Relaxed structures: Zn2Sn2P3As

In Zn2Sn2P3As, a fraction x of the P atoms was replaced by Bi. Every composition used one cell of 8 atoms with 3 of these sites, and the atoms and the lattice relaxed.

Zn2Sn2P3As (C2), relaxed in HISS (our DFT code):
{"group": "C2", "cell": {"a": 12.721, "b": 5.681, "c": 5.692, "beta": 116.56}, "sites": [["As", "2a", 0, 0.2353, 0], ["P", "2b", 0, 0.7757, 0.5], ["P", "4c", 0.2499, 0.7592, 0.2353], ["Sn", "4c", 0.1259, 0.5131, 0.3795], ["Zn", "4c", 0.1289, 0.0014, 0.8698]]}

Zn2Sn2P3As (C2), relaxed in LDA (CP2K):
{"group": "C2", "cell": {"a": 12.601, "b": 5.615, "c": 5.629, "beta": 116.53}, "sites": [["As", "2a", 0, 0.7717, 0], ["P", "2b", 0, 0.2186, 0.5], ["P", "4c", 0.2499, 0.2399, 0.2698], ["Sn", "4c", 0.1254, 0.487, 0.8728], ["Zn", "4c", 0.1295, 0.9987, 0.3902]]}

Zn2Sn2BiP2As (C2), relaxed in r2SCAN (our DFT code):
{"group": "C2", "cell": {"a": 13.287, "b": 5.865, "c": 5.925, "beta": 116.38}, "sites": [["As", "2a", 0, 0.2224, 0], ["Bi", "2b", 0, 0.8057, 0.5], ["P", "4c", 0.2493, 0.2512, 0.7614], ["Sn", "4c", 0.1283, 0.4921, 0.3697], ["Zn", "4c", 0.1451, 0.022, 0.9209]]}

Zn2Sn2BiP2As (C2), relaxed in HISS (our DFT code):
{"group": "C2", "cell": {"a": 13.218, "b": 5.844, "c": 5.907, "beta": 116.53}, "sites": [["As", "2a", 0, 0.7722, 0], ["Bi", "2b", 0, 0.2011, 0.5], ["P", "4c", 0.2494, 0.7484, 0.7417], ["Sn", "4c", 0.129, 0.5075, 0.8881], ["Zn", "4c", 0.1437, 0.9782, 0.3695]]}

Zn2Sn2BiP2As (C2), relaxed in LDA (CP2K):
{"group": "C2", "cell": {"a": 13.093, "b": 5.778, "c": 5.833, "beta": 116.42}, "sites": [["As", "2a", 0, 0.2205, 0], ["Bi", "2b", 0, 0.8036, 0.5], ["P", "4c", 0.2495, 0.2525, 0.7624], ["Sn", "4c", 0.1281, 0.4922, 0.3685], ["Zn", "4c", 0.1448, 0.0225, 0.9184]]}

Zn2Sn2Bi2PAs (P1), relaxed in r2SCAN (our DFT code):
8
Lattice="6.828 -3.0581 -0.0408 6.8359 3.0763 -0.0273 -2.7473 0.0086 5.5" pbc="T T T"
As 6.812 -1.63 0.006
Zn 11.723 -0.071 0.324
Bi 2.812 -1.524 1.182
Sn 7.473 -0.123 2.098
Bi 5.432 1.815 2.763
Sn 3.299 0.036 3.578
P 8.138 -1.506 4.163
Zn -0.651 0.397 4.857

Zn2Sn2Bi2PAs (P1), relaxed in HISS (our DFT code):
8
Lattice="6.7882 -3.0399 -0.0476 6.8 3.0668 -0.0343 -2.7377 0.0067 5.4757" pbc="T T T"
As 6.774 -1.592 -0.004
Zn 11.652 -0.05 0.321
Bi 2.78 -1.51 1.205
Sn 7.435 -0.119 2.076
Bi 5.403 1.776 2.738
Sn 3.278 0.046 3.559
P 8.097 -1.492 4.112
Zn -0.653 0.376 4.824

Zn2Sn2Bi3As (C2), relaxed in HISS (our DFT code):
{"group": "C2", "cell": {"a": 14.1, "b": 6.338, "c": 6.288, "beta": 116.09}, "sites": [["As", "2a", 0, 0.7528, 0], ["Bi", "2b", 0, 0.223, 0.5], ["Bi", "4c", 0.2494, 0.2485, 0.2815], ["Sn", "4c", 0.1224, 0.5096, 0.8826], ["Zn", "4c", 0.1141, 0.9749, 0.3366]]}
